Relaxed structures: LiF

Biaxial strain was applied to LiF in the (110) plane. Positive strain is tensile. The atoms and the rest of the lattice relaxed, so that the only stress is the imposed one.

LiF (Fm-3m), relaxed in LDA (GPAW):
{"group": "Fm-3m", "cell": {"a": 3.958}, "sites": [["F", "4b", 0, 0, 0.5], ["Li", "4a", 0, 0, 0]]}

LiF (Fm-3m), -1.6% biaxial strain in the (110) plane, relaxed in PBEsol (VASP):
{"group": "Immm", "cell": {"a": 2.785, "b": 2.854, "c": 3.939}, "sites": [["F", "2c", 0, 0, 0.5], ["Li", "2a", 0, 0, 0]]}

LiF (Fm-3m), -1.6% biaxial strain in the (110) plane, relaxed in LDA (GPAW):
{"group": "Immm", "cell": {"a": 2.754, "b": 2.825, "c": 3.894}, "sites": [["F", "2c", 0, 0, 0.5], ["Li", "2a", 0, 0, 0]]}

LiF (Fm-3m), -1.6% biaxial strain in the (110) plane, relaxed in r2SCAN (VASP):
{"group": "Immm", "cell": {"a": 2.769, "b": 2.836, "c": 3.915}, "sites": [["F", "2c", 0, 0, 0.5], ["Li", "2a", 0, 0, 0]]}

LiF (Fm-3m), -0.8% biaxial strain in the (110) plane, relaxed in PBEsol (VASP):
{"group": "Immm", "cell": {"a": 2.808, "b": 2.842, "c": 3.971}, "sites": [["F", "2c", 0, 0, 0.5], ["Li", "2a", 0, 0, 0]]}

LiF (Fm-3m), -0.8% biaxial strain in the (110) plane, relaxed in LDA (GPAW):
{"group": "Immm", "cell": {"a": 2.776, "b": 2.811, "c": 3.926}, "sites": [["F", "2c", 0, 0, 0.5], ["Li", "2a", 0, 0, 0]]}

LiF (Fm-3m), -0.8% biaxial strain in the (110) plane, relaxed in r2SCAN (VASP):
{"group": "Immm", "cell": {"a": 2.791, "b": 2.824, "c": 3.947}, "sites": [["F", "2c", 0, 0, 0.5], ["Li", "2a", 0, 0, 0]]}

LiF (Fm-3m), +0.8% biaxial strain in the (110) plane, relaxed in PBEsol (VASP):
{"group": "Immm", "cell": {"a": 2.82, "b": 2.853, "c": 4.035}, "sites": [["F", "2c", 0, 0, 0.5], ["Li", "2a", 0, 0, 0]]}

LiF (Fm-3m), +0.8% biaxial strain in the (110) plane, relaxed in LDA (GPAW):
{"group": "Immm", "cell": {"a": 2.786, "b": 2.821, "c": 3.989}, "sites": [["F", "2c", 0, 0, 0.5], ["Li", "2a", 0, 0, 0]]}

LiF (Fm-3m), +0.8% biaxial strain in the (110) plane, relaxed in r2SCAN (VASP):
{"group": "Immm", "cell": {"a": 2.804, "b": 2.836, "c": 4.011}, "sites": [["F", "2c", 0, 0, 0.5], ["Li", "2a", 0, 0, 0]]}

LiF (Fm-3m), +1.6% biaxial strain in the (110) plane, relaxed in PBEsol (VASP):
{"group": "Immm", "cell": {"a": 2.81, "b": 2.876, "c": 4.067}, "sites": [["F", "2c", 0, 0, 0.5], ["Li", "2a", 0, 0, 0]]}

LiF (Fm-3m), +1.6% biaxial strain in the (110) plane, relaxed in LDA (GPAW):
{"group": "Immm", "cell": {"a": 2.775, "b": 2.843, "c": 4.021}, "sites": [["F", "2c", 0, 0, 0.5], ["Li", "2a", 0, 0, 0]]}

LiF (Fm-3m), +1.6% biaxial strain in the (110) plane, relaxed in r2SCAN (VASP):
{"group": "Immm", "cell": {"a": 2.793, "b": 2.859, "c": 4.043}, "sites": [["F", "2c", 0, 0, 0.5], ["Li", "2a", 0, 0, 0]]}

LiF (Fm-3m), +1.6% biaxial strain in the (110) plane, other dimensions held, relaxed in PBEsol (VASP):
{"group": "Immm", "cell": {"a": 2.831, "b": 2.876, "c": 4.067}, "sites": [["F", "2c", 0, 0, 0.5], ["Li", "2a", 0, 0, 0]]}

LiF (Fm-3m), +1.6% biaxial strain in the (110) plane, other dimensions held, relaxed in LDA (GPAW):
{"group": "Immm", "cell": {"a": 2.798, "b": 2.843, "c": 4.021}, "sites": [["F", "2c", 0, 0, 0.5], ["Li", "2a", 0, 0, 0]]}

LiF (Fm-3m), +1.6% biaxial strain in the (110) plane, other dimensions held, relaxed in r2SCAN (VASP):
{"group": "Immm", "cell": {"a": 2.814, "b": 2.859, "c": 4.043}, "sites": [["F", "2c", 0, 0, 0.5], ["Li", "2a", 0, 0, 0]]}
